Relaxed structures: Nb3Al

The amount of Pt in Nb3Al was varied, by putting it in place of one Al atom in cells of 64, 32 and 16 atoms. In each cell the atoms and the lattice relaxed.

Pt substituting for Al in Nb3Al (Pm-3n), 6.25% Pt, relaxed in r2SCAN (our DFT code):
{"group": "Pm-3", "cell": {"a": 10.364}, "sites": [["Al", "1b", 0.5, 0.5, 0.5], ["Al", "3c", 0, 0.5, 0.5], ["Al", "3d", 0, 0, 0.5], ["Al", "8i", 0.2504, 0.2504, 0.2504], ["Nb", "12j", 0, 0.2477, 0.3726], ["Nb", "12j", 0, 0.2511, 0.1233], ["Nb", "12k", 0.1262, 0.5, 0.2491], ["Nb", "12k", 0.2491, 0.3727, 0.5], ["Pt", "1a", 0, 0, 0]]}

Pt substituting for Al in Nb3Al (Pm-3n), 6.25% Pt, relaxed in PBEsol (our DFT code):
{"group": "Pm-3", "cell": {"a": 10.283}, "sites": [["Al", "1b", 0.5, 0.5, 0.5], ["Al", "3c", 0, 0.5, 0.5], ["Al", "3d", 0, 0, 0.5], ["Al", "8i", 0.2506, 0.2506, 0.2506], ["Nb", "12j", 0, 0.248, 0.3731], ["Nb", "12j", 0, 0.2508, 0.1237], ["Nb", "12k", 0.1253, 0.5, 0.2491], ["Nb", "12k", 0.2498, 0.374, 0.5], ["Pt", "1a", 0, 0, 0]]}

Pt substituting for Al in Nb3Al (Pm-3n), 12.5% Pt, relaxed in r2SCAN (our DFT code):
{"group": "Im-3", "cell": {"a": 10.361}, "sites": [["Al", "6b", 0, 0, 0.5], ["Al", "8c", 0.25, 0.25, 0.25], ["Nb", "24g", 0, 0.2489, 0.3734], ["Nb", "24g", 0, 0.2515, 0.1239], ["Pt", "2a", 0, 0, 0]]}

Pt substituting for Al in Nb3Al (Pm-3n), 12.5% Pt, relaxed in PBEsol (our DFT code):
{"group": "Im-3", "cell": {"a": 10.281}, "sites": [["Al", "6b", 0, 0, 0.5], ["Al", "8c", 0.25, 0.25, 0.25], ["Nb", "24g", 0, 0.2489, 0.3736], ["Nb", "24g", 0, 0.251, 0.1241], ["Pt", "2a", 0, 0, 0]]}

Pt substituting for Al in Nb3Al (Pm-3n), 12.5% Pt, relaxed in HSE06 (our DFT code):
{"group": "Im-3", "cell": {"a": 10.321}, "sites": [["Al", "6b", 0, 0, 0.5], ["Al", "8c", 0.25, 0.25, 0.25], ["Nb", "24g", 0, 0.2484, 0.3725], ["Nb", "24g", 0, 0.2525, 0.1234], ["Pt", "2a", 0, 0, 0]]}

Pt substituting for Al in Nb3Al (Pm-3n), 25% Pt, relaxed in r2SCAN (our DFT code):
{"group": "Fm-3", "cell": {"a": 10.353}, "sites": [["Al", "4b", 0, 0, 0.5], ["Al", "8c", 0.25, 0.25, 0.25], ["Nb", "48h", 0, 0.1253, 0.2532], ["Pt", "4a", 0, 0, 0]]}

Pt substituting for Al in Nb3Al (Pm-3n), 25% Pt, relaxed in PBEsol (our DFT code):
{"group": "Fm-3", "cell": {"a": 10.273}, "sites": [["Al", "4b", 0, 0, 0.5], ["Al", "8c", 0.25, 0.25, 0.25], ["Nb", "48h", 0, 0.1254, 0.2526], ["Pt", "4a", 0, 0, 0]]}

Pt substituting for Al in Nb3Al (Pm-3n), 25% Pt, relaxed in LDA (Quantum ESPRESSO):
{"group": "Fm-3", "cell": {"a": 10.203}, "sites": [["Al", "4b", 0, 0, 0.5], ["Al", "8c", 0.25, 0.25, 0.25], ["Nb", "48h", 0, 0.1254, 0.2524], ["Pt", "4a", 0, 0, 0]]}

Pt substituting for Al in Nb3Al (Pm-3n), 25% Pt, relaxed in r2SCAN+SOC (our DFT code):
{"group": "Fm-3", "cell": {"a": 10.352}, "sites": [["Al", "4b", 0, 0, 0.5], ["Al", "8c", 0.25, 0.25, 0.25], ["Nb", "48h", 0, 0.1252, 0.2531], ["Pt", "4a", 0, 0, 0]]}

Pt substituting for Al in Nb3Al (Pm-3n), 25% Pt, relaxed in HSE06 (our DFT code):
{"group": "Fm-3", "cell": {"a": 10.314}, "sites": [["Al", "4b", 0, 0, 0.5], ["Al", "8c", 0.25, 0.25, 0.25], ["Nb", "48h", 0, 0.1255, 0.254], ["Pt", "4a", 0, 0, 0]]}
